Relaxed structures: Co7Ge3

Films of Co7Ge3 were cut with (100) or (110) faces. Each has the bulk's composition, and bare surfaces. The in-plane lattice was held at the bulk's, and all atoms relaxed.

The (100) surface of Co7Ge3 (C2/m), 12.0 Å film, spin-polarized, relaxed in PBEsol:
20
Lattice="3.74 0 0 0 4.9115 0 0 0 23.9383" pbc="T T F"
Ge 1.87 2.113 6.551
Co 1.87 4.543 6.849
Co 0 0.778 7.586
Co 0 3.161 7.825
Co 1.87 1.629 8.894
Ge 1.87 4.017 9.141
Co 0 0.323 9.968
Co 0 2.762 10.318
Ge 1.87 1.614 11.246
Co 1.87 4.185 11.505
Co 0 0.964 12.433
Ge 0 3.535 12.693
Co 1.87 2.387 13.62
Co 1.87 4.826 13.971
Ge 0 1.132 14.797
Co 0 3.52 15.045
Co 1.87 1.988 16.113
Co 1.87 4.371 16.352
Co 0 0.606 17.089
Ge 0 3.036 17.388

The (110) surface of Co7Ge3 (C2/m), 14.3 Å film, spin-polarized, relaxed in PBEsol:
40
Lattice="4.9115 0 0 -1.7164 6.2806 0 0 0 26.6671" pbc="T T F"
Co -0.552 5.422 6.821
Co 1.882 5.406 6.759
Ge 0.558 3.267 7.009
Co 3.026 3.286 7.223
Ge 2.374 1.018 7.752
Co -0.114 1.146 7.838
Ge 3.077 5.142 8.743
Co 0.705 4.978 8.814
Co 1.518 2.623 9.305
Co 3.997 2.972 9.356
Co 3.461 0.691 9.98
Co 1.02 0.375 10.127
Co 2.416 4.568 10.842
Ge 0.085 4.43 10.943
Co 0.044 2.212 11.529
Ge 2.48 2.237 11.502
Ge 4.8 0.025 12.228
Co 0.753 6.187 12.274
Co -1.052 4.111 12.942
Co 1.407 3.752 13.044
Co 3.505 1.817 13.623
Co 1.052 1.458 13.725
Ge 0.112 5.544 14.439
Co 2.442 5.662 14.393
Co -0.044 3.356 15.139
Ge 2.431 3.332 15.165
Ge -0.085 1.139 15.724
Co 2.496 1.001 15.825
Co -1.02 5.194 16.54
Co 1.45 4.878 16.687
Co 0.915 2.596 17.311
Co 3.394 2.946 17.362
Ge 1.835 0.427 17.924
Co 4.206 0.591 17.853
Co 0.114 4.423 18.829
Ge 2.538 4.551 18.915
Co 1.886 2.282 19.444
Ge -0.558 2.302 19.658
Co 0.552 0.147 19.847
Co 3.029 0.163 19.909
